Relaxed structures: CdHg3Te4

In CdHg3Te4, one Te atom in 16 (site 2 of 3) was replaced by Sb, I or Bi. All runs used one cell of 32 atoms, in which the atoms and the lattice relaxed.

CdHg3Te4 (Pmn21), relaxed in vdW-DF3-opt1 (Quantum ESPRESSO):
{"group": "Pmn2_1", "cell": {"a": 9.246, "b": 8.008, "c": 7.61}, "sites": [["Cd", "2a", 0, 0.8332, 0.4995], ["Hg", "2a", 0, 0.1659, 0.9988], ["Hg", "4b", 0.2499, 0.3333, 0.4984], ["Te", "2a", 0, 0.1655, 0.6249], ["Te", "2a", 0, 0.8327, 0.1271], ["Te", "4b", 0.2494, 0.6671, 0.6245]]}

CdHg3Te4 (Pmn21), relaxed in HSE06 (VASP):
{"group": "Pmn2_1", "cell": {"a": 9.261, "b": 8.015, "c": 7.536}, "sites": [["Cd", "2a", 0, 0.8334, 0.5013], ["Hg", "2a", 0, 0.1665, 0], ["Hg", "4b", 0.2499, 0.6668, 0.9989], ["Te", "2a", 0, 0.1671, 0.6242], ["Te", "2a", 0, 0.8331, 0.125], ["Te", "4b", 0.2499, 0.3334, 0.1238]]}

Sb substituting for Te (site 2 of 3) in CdHg3Te4 (Pmn21), 1 in 16, relaxed in r2SCAN (our DFT code):
32
Lattice="0 8.023 7.6423 0 -8.0137 7.6324 9.2332 0.0047 7.6373" pbc="T T T"
Te 0 -1.342 2.801
Cd 0 1.333 3.763
Sb 0 1.335 6.551
Te 0 -6.684 6.674
Te 2.282 -2.665 6.705
Te 4.579 1.356 6.698
Hg 2.327 -5.346 7.626
Cd 4.6 -1.315 7.635
Hg 0 6.649 7.572
Hg 0 -1.151 7.652
Hg 2.135 2.596 7.673
Te 2.322 -5.326 10.469
Te 0 -1.342 10.514
Te 4.626 -1.33 10.492
Te 2.32 2.691 10.525
Te 6.911 2.693 10.474
Te 4.607 6.688 10.497
Hg 4.609 -6.688 11.493
Hg 2.319 -2.664 11.5
Hg 6.948 -2.653 11.507
Cd 0 1.34 11.467
Hg 4.624 1.33 11.498
Hg 2.285 5.365 11.512
Hg 6.914 5.355 11.505
Te 2.343 -2.692 14.336
Te 6.951 -2.66 14.342
Te 4.654 1.361 14.335
Te 6.891 5.326 14.341
Hg 6.906 -5.341 15.263
Cd 4.633 -1.311 15.272
Hg 7.098 2.601 15.31
Te 6.913 2.696 18.162

Sb substituting for Te (site 2 of 3) in CdHg3Te4 (Pmn21), 1 in 16, relaxed in PBEsol (our DFT code):
32
Lattice="0 7.9431 7.5722 0 -7.9305 7.5589 9.1416 0.0063 7.5655" pbc="T T T"
Te 0 -1.323 2.78
Cd 0 1.32 3.753
Sb 0 1.321 6.511
Te 0 -6.615 6.609
Te 2.26 -2.636 6.637
Te 4.536 1.343 6.633
Hg 0 6.587 7.517
Hg 2.302 -5.29 7.556
Cd 4.554 -1.302 7.568
Hg 0 -1.171 7.58
Hg 2.143 2.588 7.591
Te 2.293 -5.272 10.372
Te 0 -1.324 10.413
Te 4.58 -1.313 10.395
Te 2.296 2.664 10.42
Te 6.848 2.665 10.379
Te 4.562 6.624 10.402
Hg 4.564 -6.612 11.378
Hg 2.296 -2.636 11.385
Hg 6.877 -2.628 11.389
Cd 0 1.33 11.36
Hg 4.578 1.325 11.385
Hg 2.265 5.308 11.396
Hg 6.846 5.301 11.391
Te 2.318 -2.657 14.198
Te 6.881 -2.63 14.203
Te 4.606 1.349 14.199
Te 6.824 5.279 14.205
Hg 6.84 -5.284 15.121
Cd 4.588 -1.296 15.134
Hg 6.999 2.594 15.156
Te 6.846 2.671 17.985

Sb substituting for Te (site 2 of 3) in CdHg3Te4 (Pmn21), 1 in 16, relaxed in HSE06 (VASP):
32
Lattice="0 8.022 7.5351 0 -8.0417 7.5559 9.2225 -0.0099 7.5455" pbc="T T T"
Te 0 -1.349 2.781
Cd 0 1.342 3.708
Sb 0 1.313 6.472
Te 0 -6.715 6.611
Te 2.278 -2.698 6.632
Te 4.566 1.343 6.614
Hg 2.331 -5.376 7.539
Cd 4.597 -1.335 7.518
Hg 0 6.651 7.481
Hg 0 -1.159 7.559
Hg 2.12 2.585 7.589
Te 6.896 2.682 10.341
Te 2.326 -5.35 10.351
Te 0 -1.374 10.395
Te 4.615 -1.347 10.365
Te 2.322 2.687 10.405
Te 4.607 6.685 10.355
Cd 0 1.319 11.311
Hg 4.604 -6.721 11.362
Hg 2.317 -2.69 11.372
Hg 6.931 -2.664 11.377
Hg 4.618 1.311 11.351
Hg 6.906 5.342 11.362
Hg 2.291 5.368 11.367
Te 2.33 -2.731 14.173
Te 6.944 -2.707 14.177
Te 4.656 1.333 14.159
Te 6.892 5.301 14.162
Hg 6.891 -5.386 15.084
Cd 4.626 -1.345 15.063
Hg 7.102 2.575 15.134
Te 6.9 2.677 17.95

I substituting for Te (site 2 of 3) in CdHg3Te4 (Pmn21), 1 in 16, relaxed in r2SCAN (our DFT code):
32
Lattice="0 8.1181 7.6373 0 -8.1232 7.6428 9.36 -0.0026 7.64" pbc="T T T"
Te 0 -1.335 2.919
Cd 0 1.369 3.764
Te 0 -6.778 6.642
Te 2.391 -2.731 6.672
Te 4.699 1.31 6.661
I 0 1.354 6.685
Hg 2.327 -5.443 7.609
Cd 4.693 -1.361 7.672
Hg 0 6.804 7.711
Hg 0 -1.77 7.764
Hg 2.697 2.926 7.765
Te 2.327 -5.423 10.495
Te 0 -1.358 10.544
Te 4.677 -1.354 10.515
Te 2.344 2.705 10.546
Te 7.033 2.697 10.492
Te 4.683 6.767 10.512
Hg 4.65 -6.769 11.424
Hg 2.356 -2.734 11.417
Hg 7.013 -2.696 11.426
Cd 0 1.348 11.412
Hg 4.71 1.352 11.421
Hg 2.347 5.425 11.423
Hg 7.004 5.386 11.414
Te 2.323 -2.658 14.307
Te 6.969 -2.733 14.312
Te 4.661 1.307 14.301
Te 7.037 5.463 14.304
Hg 7.033 -5.445 15.249
Cd 4.667 -1.364 15.312
Hg 6.663 2.923 15.405
Te 7.016 2.702 18.187

I substituting for Te (site 2 of 3) in CdHg3Te4 (Pmn21), 1 in 16, relaxed in PBEsol (our DFT code):
32
Lattice="0 8.03 7.553 0 -8.0325 7.5556 9.262 -0.0012 7.5543" pbc="T T T"
Te 0 -1.329 2.883
Cd 0 1.353 3.694
Te 0 -6.695 6.587
Te 2.363 -2.692 6.599
I 0 1.337 6.618
Te 4.652 1.295 6.59
Hg 2.308 -5.372 7.533
Hg 0 -1.665 7.648
Cd 4.65 -1.352 7.576
Hg 0 6.729 7.613
Hg 2.601 2.846 7.652
Te 2.313 -5.355 10.385
Te 0 -1.332 10.421
Te 4.63 -1.338 10.393
Te 2.314 2.674 10.427
Te 6.949 2.676 10.384
Te 4.632 6.693 10.391
Hg 4.613 -6.696 11.302
Hg 2.326 -2.689 11.297
Hg 6.936 -2.669 11.306
Cd 0 1.337 11.308
Hg 4.649 1.335 11.301
Hg 6.936 5.343 11.295
Hg 2.326 5.362 11.304
Te 2.292 -2.636 14.148
Te 4.61 1.294 14.145
Te 6.97 5.395 14.146
Te 6.899 -2.694 14.153
Hg 6.954 -5.373 15.087
Cd 4.612 -1.353 15.13
Hg 6.661 2.844 15.207
Te 6.948 2.673 17.982

I substituting for Te (site 2 of 3) in CdHg3Te4 (Pmn21), 1 in 16, relaxed in HSE06 (VASP):
32
Lattice="0 8.1333 7.5366 0 -8.1281 7.5309 9.3916 0.0026 7.5338" pbc="T T T"
Te 0 -1.35 2.881
Cd 0 1.375 3.635
Te 0 -6.783 6.59
Te 2.388 -2.719 6.592
Te 4.712 1.325 6.594
I 0 1.36 6.594
Hg 2.341 -5.433 7.471
Hg 0 -1.723 7.643
Cd 4.703 -1.356 7.555
Hg 2.638 2.896 7.623
Hg 0 6.796 7.577
Te 2.35 -5.416 10.355
Te 0 -1.356 10.416
Te 4.694 -1.347 10.394
Te 2.351 2.71 10.409
Te 7.042 2.714 10.358
Te 4.698 6.783 10.397
Hg 4.672 -6.768 11.264
Hg 2.363 -2.724 11.253
Hg 7.036 -2.696 11.253
Cd 0 1.359 11.268
Hg 4.719 1.363 11.267
Hg 2.356 5.434 11.256
Hg 7.029 5.406 11.256
Te 2.338 -2.653 14.126
Te 7.003 -2.716 14.125
Te 4.679 1.328 14.128
Te 7.053 5.478 14.128
Hg 7.051 -5.431 15.005
Cd 4.689 -1.354 15.089
Hg 6.753 2.898 15.156
Te 7.041 2.713 17.943

Bi substituting for Te (site 2 of 3) in CdHg3Te4 (Pmn21), 1 in 16, relaxed in r2SCAN (our DFT code):
32
Lattice="0 8.0539 7.6676 0 -8.0505 7.664 9.2178 0.0017 7.6658" pbc="T T T"
Te 0 -1.378 2.792
Cd 0 1.333 3.597
Bi 0 1.357 6.491
Te 0 -6.72 6.72
Te 2.281 -2.686 6.738
Te 4.539 1.344 6.719
Hg 2.351 -5.374 7.622
Hg 0 6.669 7.571
Cd 4.591 -1.322 7.667
Hg 0 -1.16 7.707
Hg 2.146 2.638 7.786
Te 2.341 -5.335 10.482
Te 4.617 -1.342 10.529
Te 6.876 2.717 10.484
Te 4.601 6.71 10.531
Te 0 -1.352 10.571
Te 2.318 2.702 10.616
Hg 4.584 -6.741 11.539
Cd 0 1.325 11.536
Hg 4.634 1.311 11.541
Hg 2.316 -2.68 11.552
Hg 6.929 -2.653 11.572
Hg 2.289 5.399 11.573
Hg 6.902 5.372 11.554
Te 2.346 -2.712 14.391
Te 6.937 -2.684 14.404
Te 4.679 1.346 14.385
Te 6.872 5.34 14.392
Hg 6.867 -5.373 15.287
Cd 4.626 -1.321 15.333
Hg 7.072 2.64 15.452
Te 6.9 2.703 18.282

Bi substituting for Te (site 2 of 3) in CdHg3Te4 (Pmn21), 1 in 16, relaxed in PBEsol (our DFT code):
32
Lattice="0 7.9687 7.5904 0 -7.9578 7.5788 9.1449 0.0055 7.5846" pbc="T T T"
Te 0 -1.352 2.771
Cd 0 1.325 3.613
Bi 0 1.321 6.463
Te 0 -6.638 6.64
Te 4.517 1.336 6.649
Te 2.268 -2.65 6.658
Hg 2.322 -5.312 7.548
Hg 0 6.606 7.517
Cd 4.556 -1.305 7.589
Hg 0 -1.212 7.64
Hg 2.163 2.626 7.67
Te 2.316 -5.275 10.375
Te 4.582 -1.318 10.42
Te 6.829 2.688 10.381
Te 4.563 6.645 10.426
Te 0 -1.331 10.467
Te 2.299 2.675 10.486
Hg 4.555 -6.647 11.411
Hg 2.303 -2.647 11.419
Hg 6.874 -2.628 11.429
Cd 0 1.328 11.407
Hg 4.59 1.316 11.417
Hg 2.271 5.336 11.435
Hg 6.842 5.316 11.425
Te 2.324 -2.666 14.235
Te 6.877 -2.644 14.243
Te 4.628 1.342 14.233
Te 6.821 5.298 14.241
Hg 6.823 -5.306 15.133
Cd 4.589 -1.299 15.174
Hg 6.982 2.632 15.254
Te 6.846 2.681 18.071

Bi substituting for Te (site 2 of 3) in CdHg3Te4 (Pmn21), 1 in 16, relaxed in vdW-DF3-opt1 (Quantum ESPRESSO):
32
Lattice="0 8.0265 7.6543 0 -8.0195 7.6468 9.1875 0.0035 7.6505" pbc="T T T"
Te 0 -1.368 2.776
Cd 0 1.331 3.575
Bi 0 1.347 6.454
Te 0 -6.693 6.698
Te 2.269 -2.669 6.731
Te 4.514 1.344 6.708
Hg 2.345 -5.359 7.607
Cd 4.576 -1.311 7.644
Hg 0 6.644 7.552
Hg 0 -1.153 7.705
Hg 2.126 2.621 7.777
Te 2.334 -5.31 10.459
Te 4.603 -1.338 10.494
Te 6.854 2.713 10.462
Te 4.584 6.685 10.498
Te 0 -1.336 10.554
Te 2.309 2.696 10.599
Hg 4.569 -6.72 11.518
Hg 2.312 -2.664 11.536
Cd 0 1.33 11.515
Hg 4.618 1.303 11.522
Hg 6.876 5.359 11.54
Hg 6.907 -2.635 11.555
Hg 2.28 5.388 11.558
Te 2.347 -2.708 14.367
Te 6.919 -2.665 14.382
Te 4.673 1.347 14.358
Te 6.841 5.315 14.371
Hg 6.842 -5.355 15.258
Cd 4.612 -1.308 15.295
Hg 7.062 2.625 15.427
Te 6.879 2.7 18.249
